Magnetic moments of KFeMo2O8 (P-3m1)

The starting structure is Materials Project mp-19362.

Method
VASP relaxed the atoms and the lattice in PBE+U, with PBE PAW potentials (O, K_sv, Fe_pv, Mo_pv), a 520 eV cutoff, Gaussian smearing of 0.05 eV, U = 5.3 eV on Fe d, U = 4.38 eV on Mo d and 5×5×3 k-points along the computed cell's own vectors. r2SCAN was run once at that geometry, with no U, from the same starting spins. The spins are collinear and spin–orbit coupling is left out, so no moment has an orbital part. An atom's moment is the part within a sphere round it, so the atoms' moments needn't add up to the cell's. In a test, such moments on V to Ni lay typically 0.2 to 0.4 μB from measured ordered moments. In a test, a search of spin orders like the one below ended with antiparallel spins for three in four known antiferromagnets, and with parallel ones for seven in eight ferromagnets.

Computing times, on virtual CPUs of a shared server
Method | k-points | Work | Runs | Total CPU time
PBE+U (VASP) | 5×5×3 | 1 cell of 12 atoms, relaxed | 8 | 4.4 h
r2SCAN (VASP) | 5×5×3 | 1 cell of 12 atoms, fixed geometry | 1 | 8.4 min
A total includes any relaxation, mostly from another method's geometry, and further runs for band edges, spin states, other properties or references, whose cells and meshes can differ.

The PBE+U formation energy is against the pure elements, each relaxed by the same method but with no U on Fe or Mo. It includes the fitted corrections of Wang et al. (2021) that the Materials Project uses: −0.687 eV for each O, −2.256 eV for each Fe and −3.202 eV for each Mo. In a test on known compounds, such values lay typically 0.05 eV per atom from measured enthalpies, and over 0.18 in one case of ten. It doesn't show whether the crystal is stable against other compounds.

Structure
The crystal is trigonal (P-3m1). Its 12-atom cell in extended XYZ format, in Å:
12
Lattice="5.748 0 0 -2.874 4.9779 0 0 0 7.3256" pbc="T T T"
O 2.874 1.659 7.13
O 0 3.319 0.196
O 2.874 3.364 4.866
O 1.397 0.807 4.866
O -1.477 4.171 2.46
O 0 1.614 2.46
O 4.351 0.807 4.866
O 1.477 4.171 2.46
K 0 0 0
Fe 0 0 3.663
Mo 2.874 1.659 5.41
Mo 0 3.319 1.916

Spin moments in μB, in the same order of atoms:
PBE+U: 0.01 0.01 0.06 0.06 0.06 0.06 0.06 0.06 0.00 4.35 0.08 0.08
r2SCAN: 0.02 0.02 0.09 0.09 0.09 0.09 0.09 0.09 0.00 4.18 0.07 0.07

Results
Property | Method and value
Net spin moment of the 12-atom cell | PBE+U gives 5.00 μB, r2SCAN gives 5.00 μB
Formation energy | PBE+U gives −2.078 eV/atom
Volume | PBE+U gives 17.47 Å³ per atom

In PBE+U the state given has parallel spins, and a gap at the computed k-points. Its spins started with sizes of 5 μB on Fe and 1 μB on Mo. The crystal was first relaxed from a start with parallel spins, and two other patterns of signs were then tried at that geometry. The first state is the one given. The nearest other had antiparallel spins that cancel, and lay within 1 meV per atom of Fe of it, above or below. So small a difference leaves the true order open. The relaxation kept the symmetry of the atoms and their starting spins. Any distortions of under 0.02 Å were then averaged out.